Relaxed structures: WMoSi4

Films of WMoSi4 with (110) faces were cut to different thicknesses. Each has the bulk's composition, and bare surfaces. The in-plane lattice was held at the bulk's, and all atoms relaxed.

The (110) surface of WMoSi4 (P4/mmm), 4.5 Å film, relaxed in PBEsol (GPAW):
12
Lattice="7.8279 0 0 0 4.5258 0 0 0 15.2613" pbc="T T F"
Si 2.617 2.263 6.326
Si 5.211 2.263 6.326
Mo 0 2.263 6.518
Si 1.282 0 6.596
Si 6.546 0 6.596
W 3.914 0 6.753
W 3.914 2.263 8.508
Mo 0 0 8.743
Si 1.282 2.263 8.665
Si 6.546 2.263 8.665
Si 2.617 0 8.936
Si 5.211 0 8.936

The (110) surface of WMoSi4 (P4/mmm), 6.8 Å film, relaxed in PBEsol (GPAW):
18
Lattice="7.8279 0 0 0 4.5258 0 0 0 17.5226" pbc="T T F"
Si 1.282 0 6.513
Si 6.546 0 6.513
Si 2.636 2.263 6.457
Si 5.192 2.263 6.457
W 3.914 0 6.617
Mo 0 2.263 6.59
Mo 0 0 8.761
Si 2.613 0 8.761
Si 5.215 0 8.761
Si 1.282 2.263 8.761
W 3.914 2.263 8.761
Si 6.545 2.263 8.761
W 3.914 0 10.906
Mo 0 2.263 10.932
Si 1.282 0 11.009
Si 6.546 0 11.009
Si 2.636 2.263 11.065
Si 5.192 2.263 11.065

The (110) surface of WMoSi4 (P4/mmm), 9.0 Å film, relaxed in PBEsol (GPAW):
24
Lattice="7.8279 0 0 0 4.5258 0 0 0 19.7839" pbc="T T F"
Si 2.648 2.263 6.446
Si 5.18 2.263 6.446
Si 1.269 0 6.507
Si 6.559 0 6.507
W 3.914 0 6.617
Mo 0 2.263 6.594
Si 1.29 2.263 8.735
Si 6.538 2.263 8.735
Mo 0 0 8.787
Si 2.607 0 8.756
Si 5.221 0 8.756
W 3.914 2.263 8.769
Si 1.29 0 11.049
W 3.914 0 11.014
Si 6.538 0 11.049
Mo 0 2.263 10.997
Si 2.607 2.263 11.028
Si 5.221 2.263 11.028
Mo 0 0 13.19
W 3.914 2.263 13.167
Si 2.648 0 13.338
Si 5.18 0 13.338
Si 1.269 2.263 13.277
Si 6.559 2.263 13.277
